Monoclinic IrNi2RuCu2 from first principles

IrNi2RuCu2 was derived from CoNi3Cu2 (P-3m1) by replacing Co by Ir, then replacing 33.3% of the Ni by Ru in an ordered pattern.

How was it computed?
We optimised the atoms and lattice with plane-wave PBEsol in our DFT code, keeping the symmetry. For comparison we relaxed it with the hybrid HSE06 (our DFT code) and the machine-learned potential MACE-MPA-0.

Computing times, on virtual CPUs of a shared AMD EPYC server
Method | k-points | One run
PBEsol (our DFT code) | 8×8×6 | 2.2 min on 1 CPU
r2SCAN (VASP) | 8×8×6 | not given
HSE06 (our DFT code) | 8×8×6 | 86 s on 16 CPUs
MACE-MPA-0 | n/a | under 1 s on 1 CPU
One run is the wall time to compute the 12-atom cell from scratch, at fixed geometry with those k-points, plus any analysis of its bands, orbitals and charges, which differs between methods.

The properties listed below are for a state with no moment on Ni. HSE06 tends to make a metal's bands too wide and its moments too large, so a GGA is often nearer to measurement. The density of states is a broadened average over interpolated bands, and can be 20% or more from the value at the Fermi level itself.

Where are the atoms?
Monoclinic, C2/m (No. 12), with a = 8.851 Å, b = 5.134 Å, c = 6.298 Å, β = 91.0°
Ir 4i (0.332, 0, 0.338)
Ru 4i (0.167, 0, 0.658)
Ni 8j (0.078, 0.250, 0.329)
Cu 2a (0, 0, 0), 4e (1/4, 1/4, 0), 2b (0, 1/2, 0)

What does the calculation predict?
Property | PBEsol | HSE06 | MACE-MPA-0
Formation energy (eV/atom) | 0.101 | 0.197 | 0.102
Volume per atom (Å³) | 11.92 | 12.08 | 12.51
Bulk modulus (GPa) | n/a | n/a | 210
Density of states within 0.4 eV of E_F (states/eV per atom) | 1.08 | 0.64 | n/a

It has no band gap in PBEsol, and the states at the Fermi level are mainly Ni d and Ru d. It has none in HSE06 either.

What is known of its stability?
At 0 K, MACE-MPA-0 finds no imaginary vibration in a supercell of 48 atoms. In PBEsol it is unstable against its elements.